Crystal record: V6FeAu (Pm-3)

V6FeAu was built from V6CoNi (Pm-3) by replacing Co by Fe, then replacing Ni by Au.

Quantum ESPRESSO relaxed the cell in PBEsol, with GBRV 1.5 ultrasoft PBEsol pseudopotentials, cutoffs of 45 Ry for the orbitals and 360 Ry for the density, and Gaussian smearing of 0.1 eV. A copy was also relaxed with the machine-learned potential SevenNet-l3i5 and PBE (VASP).

Computing times, on virtual CPUs of a shared server
Method | k-points | One run
PBEsol (Quantum ESPRESSO) | 9×9×9 | 2.6 min on 6 CPUs
PBE (VASP) | 9×9×9 | not given
MS2 (VASP) | 9×9×9 | not given
SevenNet-l3i5 | n/a | under 1 s on 1 CPU
One run is the wall time to compute the 8-atom cell from scratch, at fixed geometry with those k-points, plus any analysis of its bands, orbitals and charges, which differs between methods.

The density of states is a broadened average over interpolated bands, and can be 20% or more from the value at the Fermi level itself. The properties listed below are for a state with no moment on Fe.

The crystal is cubic (Pm-3). Its primitive cell in fractional coordinates:
a, b, c = 4.7, 4.7, 4.7 Å; α, β, γ = 90°, 90°, 90°
V 0.7386 0 0.5
V 0 0.5 0.2614
V 0.5 0.7386 0
V 0.2614 0 0.5
V 0 0.5 0.7386
V 0.5 0.2614 0
Fe 0.5 0.5 0.5
Au 0 0 0

At 0 K, SevenNet-l3i5 finds no imaginary vibration in a supercell of 64 atoms.

Property | PBEsol | SevenNet-l3i5 | PBE
Formation energy (eV/atom) | −0.134 | −0.084 | −0.106
Volume per atom (Å³) | 12.98 | 13.56 | 13.50
Bulk modulus (GPa) | n/a | 176 | n/a
Density of states at E_F (states/eV per atom) | 0.99 | n/a | 1.06

It has no band gap in PBEsol, and the states at the Fermi level are mainly V d.